Pt4S (P-421c)

Pt4S was derived from Pd4Se (P-421c) by replacing Pd by Pt, then replacing Se by S.

The geometry is from r2SCAN (VASP, 450 eV cutoff) under symmetry constraints. Single-point runs followed with the hybrid HSE06 (VASP). Values from PBEsol (VASP) and the machine-learned potential PET-OMat-S follow a separate relaxation.

Computing times, on virtual CPUs of a shared Intel Xeon server
Method | k-points | One run
r2SCAN (VASP) | 6×6×6 | 4.4 min on 1 CPU
PBEsol (VASP) | 6×6×6 | 1.8 min on 1 CPU
LAK (VASP) | 6×6×6 | 9.6 min on 1 CPU
MS-PBEl (VASP) | 6×6×6 | 3 min on 1 CPU
HSE06 (VASP) | 6×6×6 | 29 min on 16 CPUs
PET-OMat-S | n/a | under 1 s on 1 CPU
One run is the wall time to compute the 10-atom cell from scratch, at fixed geometry with those k-points, plus any analysis of its bands, orbitals and charges, which differs between methods. HSE06 (VASP) takes its exact exchange from every second k-point along each axis.

A machine-learned potential finds that this structure, once disturbed, distorts and gains at least 91 meV per atom. The formation energy's elemental references include the S8 molecule. HSE06 tends to make a metal's bands too wide and its moments too large, so a GGA is often nearer to measurement. The density of states is a broadened average over interpolated bands, and can be 20% or more from the value at the Fermi level itself. A review of the runs doubts the density of states, as the average over energy may be far from the value at the Fermi level itself, and can even change the other way.

data_Pt4S
_symmetry_space_group_name_H-M 'P-421c'
_symmetry_Int_Tables_number 114
_cell_length_a 5.196
_cell_length_b 5.196
_cell_length_c 5.669
_cell_angle_alpha 90
_cell_angle_beta 90
_cell_angle_gamma 90
loop_
_atom_site_label
_atom_site_fract_x
_atom_site_fract_y
_atom_site_fract_z
S1 0 0 0
Pt1 0.1418 0.2763 0.3593

At 0 K, PET-OMat-S finds it unstable, with imaginary vibration at the zone centre (down to 52i cm⁻¹). In r2SCAN it is unstable against its elements.

Formation energy (eV/atom): r2SCAN gives 0.117, PBEsol gives 0.095, PET-OMat-S gives 0.141
Volume per atom (Å³): r2SCAN gives 15.31, PBEsol gives 14.91, PET-OMat-S gives 15.61
Density of states at E_F (states/eV per atom): r2SCAN gives 0.47, HSE06 gives 0.26, PBEsol gives 0.51

It has no band gap in r2SCAN, and the states at the Fermi level are mainly Pt d. It has none in HSE06 either.